Crystal record: Fe8Si (I4/mmm)

The starting structure is a calculated one from the Alexandria database (agm003267031).

We optimised the atoms and lattice with plane-wave PBEsol in our DFT code, keeping the symmetry. We then ran OFR2 (VASP) on the result. For comparison we relaxed it with r2SCAN (our DFT code).

Computing times, on virtual CPUs of a shared AMD EPYC server
Method | k-points | One run
PBEsol (our DFT code) | 9×9×9 | 84 s on 1 CPU
OFR2 (VASP) | 9×9×9 | not given
r2SCAN (our DFT code) | 9×9×9 | 74 s on 1 CPU
One run is the wall time to compute the 9-atom cell from scratch, at fixed geometry with those k-points, plus any analysis of its bands, orbitals and charges, which differs between methods.

OFR2 is an orbital-free form of r2SCAN, made for metals, which takes the density's Laplacian in place of the kinetic energy density. The density of states is a broadened average over interpolated bands, and can be 20% or more from the value at the Fermi level itself. The spins were started parallel.

Property | Method and value
Formation energy (eV/atom) | PBEsol gives −0.105
Spin moment per atom (μB) | PBEsol gives 0.18, OFR2 gives 0.96, r2SCAN gives 2.30
Volume per atom (Å³) | PBEsol gives 10.14
Bulk modulus (GPa) | PBEsol gives 192
Density of states within 0.4 eV of E_F (states/eV per atom) | PBEsol gives 1.38, OFR2 gives 1.16, r2SCAN gives 0.64
Shear modulus (GPa) | PBEsol gives 149
Debye temperature from elasticity (K) | PBEsol gives 631

It has no band gap in PBEsol, and the states at the Fermi level are mainly Fe d. PBEsol in the program VASP has no result, as it doesn't keep this magnetic order. The hybrid HSE12s in our DFT code has no result, as it relaxes the crystal to another structure.

At 0 K, PBEsol finds no imaginary vibration at the zone centre.

data_Fe8Si
_symmetry_space_group_name_H-M 'I4/mmm'
_symmetry_Int_Tables_number 139
_cell_length_a 7.277
_cell_length_b 7.277
_cell_length_c 3.447
_cell_angle_alpha 90
_cell_angle_beta 90
_cell_angle_gamma 90
loop_
_atom_site_label
_atom_site_fract_x
_atom_site_fract_y
_atom_site_fract_z
Si1 0 0 0
Fe1 0.3272 0.3272 0
Fe2 0 0.3414 0